Relaxed structures: HfSiO4

A uniaxial stress strained HfSiO4 along [110]. Positive strain is tensile. The atoms and the rest of the lattice relaxed, so that the only stress is the imposed one.

HfSiO4 (I41/amd), -1.5% uniaxial strain along [110], relaxed in r2SCAN (VASP):
{"group": "Fddd", "origin": 2, "cell": {"a": 5.977, "b": 9.132, "c": 9.355}, "sites": [["Hf", "8a", 0.125, 0.125, 0.125], ["O", "32h", 0.0555, 0.282, 0.9674], ["Si", "8b", 0.125, 0.125, 0.625]]}

HfSiO4 (I41/amd), -1.5% uniaxial strain along [110], relaxed in PBEsol (VASP):
{"group": "Fddd", "origin": 2, "cell": {"a": 5.972, "b": 9.14, "c": 9.365}, "sites": [["Hf", "8a", 0.125, 0.125, 0.125], ["O", "32h", 0.0574, 0.282, 0.9675], ["Si", "8b", 0.125, 0.125, 0.625]]}

HfSiO4 (I41/amd), -0.75% uniaxial strain along [110], relaxed in r2SCAN (VASP):
{"group": "Fddd", "origin": 2, "cell": {"a": 5.971, "b": 9.202, "c": 9.313}, "sites": [["Hf", "8a", 0.125, 0.125, 0.125], ["O", "32h", 0.0556, 0.2822, 0.9675], ["Si", "8b", 0.125, 0.125, 0.625]]}

HfSiO4 (I41/amd), -0.75% uniaxial strain along [110], relaxed in PBEsol (VASP):
{"group": "Fddd", "origin": 2, "cell": {"a": 5.966, "b": 9.21, "c": 9.322}, "sites": [["Hf", "8a", 0.125, 0.125, 0.125], ["O", "32h", 0.0575, 0.2822, 0.9676], ["Si", "8b", 0.125, 0.125, 0.625]]}

HfSiO4 (I41/amd), +0.75% uniaxial strain along [110], relaxed in r2SCAN (VASP):
{"group": "Fddd", "origin": 2, "cell": {"a": 5.96, "b": 9.23, "c": 9.341}, "sites": [["Hf", "8b", 0.125, 0.125, 0.625], ["O", "32h", 0.0558, 0.2823, 0.4674], ["Si", "8a", 0.125, 0.125, 0.125]]}

HfSiO4 (I41/amd), +0.75% uniaxial strain along [110], relaxed in PBEsol (VASP):
{"group": "Fddd", "origin": 2, "cell": {"a": 5.955, "b": 9.237, "c": 9.349}, "sites": [["Hf", "8b", 0.125, 0.125, 0.625], ["O", "32h", 0.0577, 0.2823, 0.4674], ["Si", "8a", 0.125, 0.125, 0.125]]}

HfSiO4 (I41/amd), +1.5% uniaxial strain along [110], relaxed in r2SCAN (VASP):
{"group": "Fddd", "origin": 2, "cell": {"a": 5.954, "b": 9.19, "c": 9.41}, "sites": [["Hf", "8b", 0.125, 0.125, 0.625], ["O", "32h", 0.0559, 0.2822, 0.4671], ["Si", "8a", 0.125, 0.125, 0.125]]}

HfSiO4 (I41/amd), +1.5% uniaxial strain along [110], relaxed in PBEsol (VASP):
{"group": "Fddd", "origin": 2, "cell": {"a": 5.95, "b": 9.196, "c": 9.418}, "sites": [["Hf", "8b", 0.125, 0.125, 0.625], ["O", "32h", 0.0578, 0.2822, 0.4672], ["Si", "8a", 0.125, 0.125, 0.125]]}

HfSiO4 (I41/amd), +1.5% uniaxial strain along [110], other dimensions held, relaxed in r2SCAN (VASP):
{"group": "Fddd", "origin": 2, "cell": {"a": 5.966, "b": 9.271, "c": 9.41}, "sites": [["Hf", "8b", 0.125, 0.125, 0.625], ["O", "32h", 0.0561, 0.2825, 0.467], ["Si", "8a", 0.125, 0.125, 0.125]]}

HfSiO4 (I41/amd), +1.5% uniaxial strain along [110], other dimensions held, relaxed in PBEsol (VASP):
{"group": "Fddd", "origin": 2, "cell": {"a": 5.961, "b": 9.279, "c": 9.418}, "sites": [["Hf", "8b", 0.125, 0.125, 0.625], ["O", "32h", 0.058, 0.2825, 0.4671], ["Si", "8a", 0.125, 0.125, 0.125]]}
